Crystal record: BaRuPtO6 (P-31c)

This crystal was modelled from BaRuPtO6 (P312) by rearranging the Ru and Pt atoms into a pattern of space group P-31c.

Structure relaxed by r2SCAN in the program VASP. Relaxed separately: PBEsol (VASP) and the machine-learned potential SevenNet-l3i5.

Computing times, on virtual CPUs of a shared AMD EPYC server
Method | k-points | One run
r2SCAN (VASP) | 7×7×3 | not given
PBEsol (VASP) | 7×7×3 | not given
TM (VASP) | 7×7×3 | not given
HSE06 (VASP) | 4×4×2 | not given
SevenNet-l3i5 | n/a | under 1 s on 1 CPU
PBEsol+DMFT (w2dynamics) | 8×8×4 | 13 min on 8 CPUs
One run is the wall time to compute the 18-atom cell from scratch, at fixed geometry with those k-points, plus any analysis of its bands, orbitals and charges, which differs between methods. DMFT's k-points and times are for primitive cells, which can have fewer atoms, and one run covers its bands and all the iterations of its loop.

r2SCAN tends to overstate a metal's moments. Bulk BaRuPtO6 (P-31c order) was computed with parallel spins. At its relaxed geometry under PBEsol, one antiparallel start ends within 15 meV per magnetic atom, so the true order is left open. That test may not hold for r2SCAN, which finds much larger moments.

The crystal is trigonal (P-31c). Its primitive cell in POSCAR format:
BaRuPtO6
1.0
5.2785 0 0
-2.6392 4.5713 0
0 0 11.2804
O Ru Pt Ba
12 2 2 2
Direct
0.3903 0.0155 0.155
0.3824 0.9996 0.655
0.9959 0.3862 0.155
0.0117 0.3941 0.655
0.6252 0.6211 0.155
0.6173 0.629 0.655
0.9959 0.6211 0.345
0.0117 0.629 0.845
0.6252 0.0155 0.345
0.6173 0.9996 0.845
0.3903 0.3862 0.345
0.3824 0.3941 0.845
0.6705 0.3409 0.25
0.3371 0.6742 0.75
0.6705 0.3409 0.75
0.3371 0.6742 0.25
0.0038 0.0076 0
0.0038 0.0076 0.5

Formation energy (eV/atom): r2SCAN gives −1.437, PBEsol gives −1.357, SevenNet-l3i5 gives −1.270
Spin moment per atom (μB): r2SCAN gives 0.22, PBEsol gives 0.22
Volume per atom (Å³): r2SCAN gives 15.12, PBEsol gives 14.84, SevenNet-l3i5 gives 15.51
Bulk modulus (GPa): SevenNet-l3i5 gives 85

It has no band gap in r2SCAN, and the states at the Fermi level are mainly O p, Ru d and Pt d. Dynamical mean-field theory (PBEsol+DMFT in w2dynamics; U = 4.8 eV and J = 0.62 eV on Ru d; a static U of 8 eV on O p) describes the paramagnet at 600 K. Such results depend on U and J, and some true Mott insulators stay metals. The paramagnet is a bad metal, in which d electrons of Ru scatter too strongly to form quasiparticles, so it has no mass enhancement. It has unscreened d moments of up to 1.6 μB.

At 0 K, SevenNet-l3i5 finds no imaginary vibration in a supercell of 72 atoms.